Crystal record: FeSeS (Pmn21)

This crystal was derived from FeTeS (Pmn21; itself made from FeS2 by substitution) by replacing Te by Se.

The geometry is from PBEsol (Quantum ESPRESSO, 40 Ry cutoff) under symmetry constraints. Single-point runs followed with G0W0@PBEsol (VASP) and mBJ (VASP). Values from the machine-learned potential MACE-MPA-0 follow a separate relaxation.

Computing times, on virtual CPUs of a shared server
Method | k-points | One run
PBEsol (Quantum ESPRESSO) | 8×6×5 | 70 s on 2 CPUs
mBJ (VASP) | 8×6×5 | not given
HSEsol (VASP) | 4×3×3 | not given
G0W0@PBEsol (VASP) | 4×3×2 | not given
MACE-MPA-0 | n/a | under 1 s on 1 CPU
One run is the wall time to compute the 6-atom cell from scratch, at fixed geometry with those k-points, plus any analysis of its bands, orbitals and charges, which differs between methods.

The G0W0@PBEsol k-mesh misses a band edge, which was reached by a step of 0.13 eV along the PBEsol bands. The properties listed below are for a state with no moment on Fe. The formation energy's elemental references include the S8 molecule. In mBJ, the conduction edge lies off the points of symmetry and was only roughly located, which at times puts the electron mass 10% or more off. In PBEsol, the valence edge lies off the points of symmetry and was only roughly located, which at times puts the hole mass 10% or more off.

Property | Method and value
Band gap (eV) | PBEsol gives 0.56, G0W0@PBEsol gives 0.76, mBJ gives 1.31
Formation energy (eV/atom) | PBEsol gives −0.572, MACE-MPA-0 gives −0.400
Volume per atom (Å³) | PBEsol gives 14.40, MACE-MPA-0 gives 14.80
Bulk modulus (GPa) | MACE-MPA-0 gives 137
Harmonic-mean electron mass (m_e) | PBEsol gives 1.398, mBJ gives 0.808
Harmonic-mean hole mass (m_e) | PBEsol gives 0.75, mBJ gives 0.81

In PBEsol the gap is indirect; the conduction edge is mainly Fe d. The hybrid HSEsol in the program VASP disagrees on the band gap, giving 1.67 eV.

At 0 K, MACE-MPA-0 finds no imaginary vibration in a supercell of 24 atoms.

{"space_group": "Pmn21 (No. 31)", "abc_angstrom": [3.444, 4.553, 5.512], "angles": [90, 90, 90], "sites": [["S", "2a", 0, 0.9644, 0.3687], ["Fe", "2a", 0, 0.7672, 0.0023], ["Se", "2a", 0, 0.5367, 0.629]]}

Fe has 3 S at 2.21 to 2.24 and 3 Se at 2.31 to 2.32 Å.